Relaxed structures: Hf3Ti2W3C4

One point defect at a time was put into Hf3Ti2W3C4: W-on-Hf antisite (site 2 of 3); Ti-on-Hf antisite (site 3 of 3); Ti-on-W antisite (site 1 of 3). The perfect cell has 48 atoms. Its lattice was held, and the atoms relaxed.

Hf3Ti2W3C4 (P3m1), relaxed in r2SCAN:
{"group": "P3m1", "cell": {"a": 3.123, "c": 19.833}, "sites": [["C", "1b", "1/3", "2/3", 0.5592], ["C", "1b", "1/3", "2/3", 0.9257], ["C", "1c", "2/3", "1/3", 0.0668], ["C", "1c", "2/3", "1/3", 0.4319], ["Hf", "1a", 0, 0, 0.9974], ["Hf", "1b", "1/3", "2/3", 0.133], ["Hf", "1c", "2/3", "1/3", 0.6303], ["Ti", "1a", 0, 0, 0.2576], ["Ti", "1a", 0, 0, 0.7529], ["W", "1a", 0, 0, 0.4977], ["W", "1b", "1/3", "2/3", 0.3791], ["W", "1c", "2/3", "1/3", 0.8682]]}

Hf3Ti2W3C4 (P3m1), relaxed in PBEsol:
{"group": "P3m1", "cell": {"a": 3.103, "c": 19.68}, "sites": [["C", "1b", "1/3", "2/3", 0.0745], ["C", "1b", "1/3", "2/3", 0.44], ["C", "1c", "2/3", "1/3", 0.5679], ["C", "1c", "2/3", "1/3", 0.9329], ["Hf", "1a", 0, 0, 0.003], ["Hf", "1b", "1/3", "2/3", 0.8668], ["Hf", "1c", "2/3", "1/3", 0.3696], ["Ti", "1a", 0, 0, 0.2467], ["Ti", "1a", 0, 0, 0.7423], ["W", "1a", 0, 0, 0.5019], ["W", "1b", "1/3", "2/3", 0.6221], ["W", "1c", "2/3", "1/3", 0.1322]]}

A neutral W-on-Hf antisite (site 2 of 3) in Hf3Ti2W3C4 (P3m1), 48-atom cell, relaxed in r2SCAN (doubtful: the cells may differ in a second way, such as a distortion that only some of them made, so their differences needn't come from the stated change):
{"group": "P3m1", "cell": {"a": 6.247, "c": 19.833}, "sites": [["C", "1a", 0, 0, 0.072], ["C", "1a", 0, 0, 0.4389], ["C", "1c", "2/3", "1/3", 0.5671], ["C", "1c", "2/3", "1/3", 0.9315], ["C", "3d", 0.0016, 0.5008, 0.4422], ["C", "3d", 0.0023, 0.5011, 0.0728], ["C", "3d", 0.1627, 0.3254, 0.5705], ["C", "3d", 0.1634, 0.3269, 0.9302], ["Hf", "1b", "1/3", "2/3", 0.9994], ["Hf", "1c", "2/3", "1/3", 0.3747], ["Hf", "3d", 0.1681, 0.3361, 0.37], ["Hf", "3d", 0.3335, 0.1667, 0.0013], ["Hf", "3d", 0.5004, 0.0008, 0.8648], ["Ti", "1b", "1/3", "2/3", 0.2397], ["Ti", "1b", "1/3", "2/3", 0.7345], ["Ti", "3d", 0.3081, 0.1541, 0.7473], ["Ti", "3d", 0.3586, 0.1793, 0.2486], ["W", "1a", 0, 0, 0.632], ["W", "1a", 0, 0, 0.8699], ["W", "1b", "1/3", "2/3", 0.5016], ["W", "1c", "2/3", "1/3", 0.1318], ["W", "3d", 0.1659, 0.3318, 0.1303], ["W", "3d", 0.3215, 0.1607, 0.5035], ["W", "3d", 0.5003, 0.0006, 0.6208]]}

A neutral W-on-Hf antisite (site 2 of 3) in Hf3Ti2W3C4 (P3m1), 48-atom cell, relaxed in PBEsol:
{"group": "P3m1", "cell": {"a": 6.206, "c": 19.68}, "sites": [["C", "1a", 0, 0, 0.0725], ["C", "1a", 0, 0, 0.4386], ["C", "1c", "2/3", "1/3", 0.5668], ["C", "1c", "2/3", "1/3", 0.9312], ["C", "3d", 0.0016, 0.5008, 0.4415], ["C", "3d", 0.0019, 0.5009, 0.073], ["C", "3d", 0.163, 0.3261, 0.5704], ["C", "3d", 0.1636, 0.3272, 0.93], ["Hf", "1b", "1/3", "2/3", 0.9998], ["Hf", "1c", "2/3", "1/3", 0.3735], ["Hf", "3d", 0.168, 0.3359, 0.3701], ["Hf", "3d", 0.3333, 0.1667, 0.0016], ["Hf", "3d", 0.5004, 0.0009, 0.8646], ["Ti", "1b", "1/3", "2/3", 0.2408], ["Ti", "1b", "1/3", "2/3", 0.7352], ["Ti", "3d", 0.308, 0.154, 0.7473], ["Ti", "3d", 0.3554, 0.1777, 0.2479], ["W", "1a", 0, 0, 0.6322], ["W", "1a", 0, 0, 0.8704], ["W", "1b", "1/3", "2/3", 0.5025], ["W", "1c", "2/3", "1/3", 0.1311], ["W", "3d", 0.1663, 0.3325, 0.1308], ["W", "3d", 0.3247, 0.1623, 0.5028], ["W", "3d", 0.5013, 0.0026, 0.622]]}

A neutral Ti-on-Hf antisite (site 3 of 3) in Hf3Ti2W3C4 (P3m1), 48-atom cell, relaxed in r2SCAN (doubtful: the cells may differ in a second way, such as a distortion that only some of them made, so their differences needn't come from the stated change):
{"group": "P3m1", "cell": {"a": 6.247, "c": 19.833}, "sites": [["C", "1b", "1/3", "2/3", 0.5665], ["C", "1b", "1/3", "2/3", 0.9332], ["C", "1c", "2/3", "1/3", 0.0734], ["C", "1c", "2/3", "1/3", 0.4384], ["C", "3d", 0.1629, 0.3258, 0.0728], ["C", "3d", 0.166, 0.3319, 0.4411], ["C", "3d", 0.3273, 0.1637, 0.9352], ["C", "3d", 0.338, 0.169, 0.5688], ["Hf", "1b", "1/3", "2/3", 0.373], ["Hf", "1c", "2/3", "1/3", 0.8698], ["Hf", "3d", 0.0006, 0.5003, 0.0031], ["Hf", "3d", 0.166, 0.332, 0.8682], ["Hf", "3d", 0.3308, 0.1654, 0.3686], ["Ti", "1a", 0, 0, 0.0014], ["Ti", "1a", 0, 0, 0.2401], ["Ti", "1a", 0, 0, 0.7391], ["Ti", "3d", 0.0251, 0.5125, 0.2482], ["Ti", "3d", 0.5094, 0.0187, 0.7438], ["W", "1a", 0, 0, 0.5006], ["W", "1b", "1/3", "2/3", 0.1319], ["W", "1c", "2/3", "1/3", 0.6267], ["W", "3d", 0.1666, 0.3332, 0.6197], ["W", "3d", 0.333, 0.1665, 0.13], ["W", "3d", 0.5047, 0.0094, 0.5025]]}

A neutral Ti-on-Hf antisite (site 3 of 3) in Hf3Ti2W3C4 (P3m1), 48-atom cell, relaxed in PBEsol:
{"group": "P3m1", "cell": {"a": 6.206, "c": 19.68}, "sites": [["C", "1b", "1/3", "2/3", 0.5669], ["C", "1b", "1/3", "2/3", 0.9329], ["C", "1c", "2/3", "1/3", 0.0738], ["C", "1c", "2/3", "1/3", 0.4383], ["C", "3d", 0.163, 0.3259, 0.0727], ["C", "3d", 0.1661, 0.3323, 0.4403], ["C", "3d", 0.3271, 0.1636, 0.935], ["C", "3d", 0.3365, 0.1682, 0.5685], ["Hf", "1b", "1/3", "2/3", 0.3717], ["Hf", "1c", "2/3", "1/3", 0.8697], ["Hf", "3d", 0.0004, 0.5002, 0.0033], ["Hf", "3d", 0.1659, 0.3319, 0.868], ["Hf", "3d", 0.3313, 0.1657, 0.3688], ["Ti", "1a", 0, 0, 0.0021], ["Ti", "1a", 0, 0, 0.2411], ["Ti", "1a", 0, 0, 0.7401], ["Ti", "3d", 0.0216, 0.5108, 0.2473], ["Ti", "3d", 0.509, 0.0179, 0.7437], ["W", "1a", 0, 0, 0.5013], ["W", "1b", "1/3", "2/3", 0.1309], ["W", "1c", "2/3", "1/3", 0.6261], ["W", "3d", 0.1669, 0.3339, 0.6212], ["W", "3d", 0.3324, 0.1662, 0.1307], ["W", "3d", 0.503, 0.0059, 0.502]]}

A neutral Ti-on-W antisite (site 1 of 3) in Hf3Ti2W3C4 (P3m1), 48-atom cell, relaxed in r2SCAN:
{"group": "P3m1", "cell": {"a": 6.247, "c": 19.833}, "sites": [["C", "1a", 0, 0, 0.0743], ["C", "1a", 0, 0, 0.4403], ["C", "1c", "2/3", "1/3", 0.5675], ["C", "1c", "2/3", "1/3", 0.9331], ["C", "3d", 0.0002, 0.5001, 0.074], ["C", "3d", 0.1637, 0.3275, 0.5681], ["C", "3d", 0.1662, 0.3324, 0.9328], ["C", "3d", 0.5004, 0.0007, 0.4406], ["Hf", "1a", 0, 0, 0.8657], ["Hf", "1b", "1/3", "2/3", 0.0026], ["Hf", "1c", "2/3", "1/3", 0.3705], ["Hf", "3d", 0.0004, 0.5002, 0.8672], ["Hf", "3d", 0.1672, 0.3344, 0.3705], ["Hf", "3d", 0.333, 0.1665, 0.0024], ["Ti", "1a", 0, 0, 0.6254], ["Ti", "1b", "1/3", "2/3", 0.2471], ["Ti", "1b", "1/3", "2/3", 0.7422], ["Ti", "3d", 0.3348, 0.1674, 0.2473], ["Ti", "3d", 0.3629, 0.1815, 0.7417], ["W", "1b", "1/3", "2/3", 0.5043], ["W", "1c", "2/3", "1/3", 0.1315], ["W", "3d", 0.1666, 0.3331, 0.1316], ["W", "3d", 0.3314, 0.1657, 0.502], ["W", "3d", 0.5006, 0.0013, 0.6201]]}

A neutral Ti-on-W antisite (site 1 of 3) in Hf3Ti2W3C4 (P3m1), 48-atom cell, relaxed in PBEsol:
{"group": "P3m1", "cell": {"a": 6.206, "c": 19.68}, "sites": [["C", "1a", 0, 0, 0.0746], ["C", "1a", 0, 0, 0.4397], ["C", "1c", "2/3", "1/3", 0.5674], ["C", "1c", "2/3", "1/3", 0.9329], ["C", "3d", 0.0002, 0.5001, 0.0743], ["C", "3d", 0.1638, 0.3275, 0.5681], ["C", "3d", 0.1662, 0.3323, 0.9325], ["C", "3d", 0.5002, 0.0004, 0.44], ["Hf", "1a", 0, 0, 0.8655], ["Hf", "1b", "1/3", "2/3", 0.0029], ["Hf", "1c", "2/3", "1/3", 0.3701], ["Hf", "3d", 0.0005, 0.5002, 0.8671], ["Hf", "3d", 0.1671, 0.3342, 0.3702], ["Hf", "3d", 0.333, 0.1665, 0.0028], ["Ti", "1a", 0, 0, 0.6254], ["Ti", "1b", "1/3", "2/3", 0.247], ["Ti", "1b", "1/3", "2/3", 0.7421], ["Ti", "3d", 0.3341, 0.1671, 0.2471], ["Ti", "3d", 0.3625, 0.1813, 0.7418], ["W", "1b", "1/3", "2/3", 0.504], ["W", "1c", "2/3", "1/3", 0.132], ["W", "3d", 0.1666, 0.3332, 0.132], ["W", "3d", 0.3319, 0.1659, 0.5019], ["W", "3d", 0.5005, 0.0009, 0.621]]}
